Relaxed structures: CoNiCu2Al6

In CoNiCu2Al6, one Cu atom in 6 (next to 8 Al and 3 Co) was replaced by Li, Cd or Au. All runs used one cell of 30 atoms, in which the atoms and the lattice relaxed.

Li substituting for Cu (next to 8 Al and 3 Co) in CoNiCu2Al6 (P3m1), 1 in 6, relaxed in PBEsol:
{"group": "P31m", "cell": {"a": 7.011, "c": 9.842}, "sites": [["Al", "1a", 0, 0, 0.3216], ["Al", "1a", 0, 0, 0.8276], ["Al", "2b", "1/3", "2/3", 0.3218], ["Al", "2b", "1/3", "2/3", 0.8269], ["Al", "3c", 0, 0.3339, 0.1847], ["Al", "3c", 0, 0.3371, 0.6733], ["Al", "3c", 0, 0.6662, 0.4695], ["Al", "3c", 0, 0.6671, 0.0208], ["Co", "3c", 0, 0.3334, 0.4303], ["Cu", "2b", "1/3", "2/3", 0.5744], ["Cu", "3c", 0, 0.3342, 0.9286], ["Li", "1a", 0, 0, 0.5682], ["Ni", "1a", 0, 0, 0.0723], ["Ni", "2b", "1/3", "2/3", 0.0714]]}

Cd substituting for Cu (next to 8 Al and 3 Co) in CoNiCu2Al6 (P3m1), 1 in 6, relaxed in PBEsol:
{"group": "P31m", "cell": {"a": 7.062, "c": 9.884}, "sites": [["Al", "1a", 0, 0, 0.315], ["Al", "1a", 0, 0, 0.8383], ["Al", "2b", "1/3", "2/3", 0.3196], ["Al", "2b", "1/3", "2/3", 0.8295], ["Al", "3c", 0, 0.3349, 0.1841], ["Al", "3c", 0, 0.3573, 0.6762], ["Al", "3c", 0, 0.6582, 0.4596], ["Al", "3c", 0, 0.6671, 0.0222], ["Cd", "1a", 0, 0, 0.5816], ["Co", "3c", 0, 0.3303, 0.4297], ["Cu", "2b", "1/3", "2/3", 0.5722], ["Cu", "3c", 0, 0.3354, 0.9294], ["Ni", "1a", 0, 0, 0.074], ["Ni", "2b", "1/3", "2/3", 0.0725]]}

Au substituting for Cu (next to 8 Al and 3 Co) in CoNiCu2Al6 (P3m1), 1 in 6, relaxed in PBEsol:
{"group": "P31m", "cell": {"a": 7.035, "c": 9.872}, "sites": [["Al", "1a", 0, 0, 0.3183], ["Al", "1a", 0, 0, 0.8343], ["Al", "2b", "1/3", "2/3", 0.3207], ["Al", "2b", "1/3", "2/3", 0.8273], ["Al", "3c", 0, 0.3345, 0.1838], ["Al", "3c", 0, 0.3453, 0.6738], ["Al", "3c", 0, 0.6628, 0.467], ["Al", "3c", 0, 0.6671, 0.0211], ["Au", "1a", 0, 0, 0.5837], ["Co", "3c", 0, 0.3345, 0.4276], ["Cu", "2b", "1/3", "2/3", 0.5728], ["Cu", "3c", 0, 0.3351, 0.9288], ["Ni", "1a", 0, 0, 0.0726], ["Ni", "2b", "1/3", "2/3", 0.0714]]}
